Relaxed structures: Y2ScInN4

Hydrostatic pressure was applied to Y2ScInN4. The atoms and the lattice relaxed at each pressure.

Y2ScInN4 (Pmmm), at 2.5 GPa, relaxed in r2SCAN (VASP):
{"group": "Pmmm", "cell": {"a": 3.361, "b": 4.718, "c": 6.699}, "sites": [["In", "1c", 0, 0, 0.5], ["N", "1e", 0, 0.5, 0], ["N", "1g", 0, 0.5, 0.5], ["N", "2s", 0.5, 0, 0.2364], ["Sc", "1a", 0, 0, 0], ["Y", "2t", 0.5, 0.5, 0.2494]]}

Y2ScInN4 (Pmmm), at 2.5 GPa, relaxed in PBEsol (Quantum ESPRESSO):
{"group": "Pmmm", "cell": {"a": 3.338, "b": 4.68, "c": 6.65}, "sites": [["In", "1c", 0, 0, 0.5], ["N", "1e", 0, 0.5, 0], ["N", "1g", 0, 0.5, 0.5], ["N", "2s", 0.5, 0, 0.2343], ["Sc", "1a", 0, 0, 0], ["Y", "2t", 0.5, 0.5, 0.2492]]}

Y2ScInN4 (Pmmm), at 5 GPa, relaxed in r2SCAN (VASP):
{"group": "Pmmm", "cell": {"a": 3.347, "b": 4.698, "c": 6.669}, "sites": [["In", "1c", 0, 0, 0.5], ["N", "1e", 0, 0.5, 0], ["N", "1g", 0, 0.5, 0.5], ["N", "2s", 0.5, 0, 0.2366], ["Sc", "1a", 0, 0, 0], ["Y", "2t", 0.5, 0.5, 0.2495]]}

Y2ScInN4 (Pmmm), at 5 GPa, relaxed in PBEsol (Quantum ESPRESSO):
{"group": "Pmmm", "cell": {"a": 3.324, "b": 4.661, "c": 6.621}, "sites": [["In", "1c", 0, 0, 0.5], ["N", "1e", 0, 0.5, 0], ["N", "1g", 0, 0.5, 0.5], ["N", "2s", 0.5, 0, 0.2345], ["Sc", "1a", 0, 0, 0], ["Y", "2t", 0.5, 0.5, 0.2493]]}

Y2ScInN4 (Pmmm), at 10 GPa, relaxed in r2SCAN (VASP):
{"group": "Pmmm", "cell": {"a": 3.32, "b": 4.662, "c": 6.614}, "sites": [["In", "1c", 0, 0, 0.5], ["N", "1e", 0, 0.5, 0], ["N", "1g", 0, 0.5, 0.5], ["N", "2s", 0.5, 0, 0.2367], ["Sc", "1a", 0, 0, 0], ["Y", "2t", 0.5, 0.5, 0.2496]]}

Y2ScInN4 (Pmmm), at 10 GPa, relaxed in PBEsol (Quantum ESPRESSO):
{"group": "Pmmm", "cell": {"a": 3.297, "b": 4.624, "c": 6.566}, "sites": [["In", "1c", 0, 0, 0.5], ["N", "1e", 0, 0.5, 0], ["N", "1g", 0, 0.5, 0.5], ["N", "2s", 0.5, 0, 0.2347], ["Sc", "1a", 0, 0, 0], ["Y", "2t", 0.5, 0.5, 0.2495]]}
